Crystal record: IrBiO4 (P21/c)

The starting structure is a calculated one from the Alexandria database (agm005820660).

How was it computed?
Structure relaxed by r2SCAN in our DFT code. Also run on that structure: the hybrid HSE06 (our DFT code). Relaxed separately: PBEsol (our DFT code) and the machine-learned potential MACE-MPA-0.

Computing times, on virtual CPUs of a shared AMD EPYC server
Method | k-points | One run
r2SCAN (our DFT code) | 4×6×5 | 1.7 min on 2 CPUs
r2SCAN (VASP) | 4×6×5 | not given
PBEsol (our DFT code) | 4×6×5 | 1.9 min on 1 CPU
r2SCAN+D3(BJ) (our DFT code) | 4×6×5 | 58 s on 2 CPUs
HSE06 (our DFT code) | 4×6×5 | 1.7 min on 12 CPUs
MACE-MPA-0 | n/a | under 1 s on 1 CPU
One run is the wall time to compute the 24-atom cell from scratch, at fixed geometry with those k-points, plus any analysis of its bands, orbitals and charges, which differs between methods.

HSE06 tends to make a metal's bands too wide and its moments too large, so a GGA is often nearer to measurement. The density of states is a broadened average over interpolated bands, and can be 20% or more from the value at the Fermi level itself.

Where are the atoms?
The crystal is monoclinic, P21/c (No. 14), with a = 7.516 Å, b = 5.477 Å, c = 7.425 Å, β = 99.5°. Its sites are O 4e (0.113, 0.539, 0.184), 4e (0.189, 0.012, 0.125), 4e (0.662, 0.366, 0.052), 4e (0.436, 0.410, 0.300); Ir 4e (0.663, 0.232, 0.299); Bi 4e (0.170, 0.226, 0.385).

What does the calculation predict?
Formation energy (eV/atom): r2SCAN gives −1.010, PBEsol gives −1.002, MACE-MPA-0 gives −1.107
Volume per atom (Å³): r2SCAN gives 12.56, PBEsol gives 12.49, MACE-MPA-0 gives 13.11
Density of states within 0.4 eV of E_F (states/eV per atom): r2SCAN gives 0.54, HSE06 gives 0.38, PBEsol gives 0.55
Highest phonon at Γ (cm⁻¹): PBEsol gives 699, MACE-MPA-0 gives 570

It has no band gap in r2SCAN, and the states at the Fermi level are mainly Ir d and O p. It has none in HSE06 either.

What is known of its stability?
At 0 K, PBEsol finds almost no stiffness against one strain.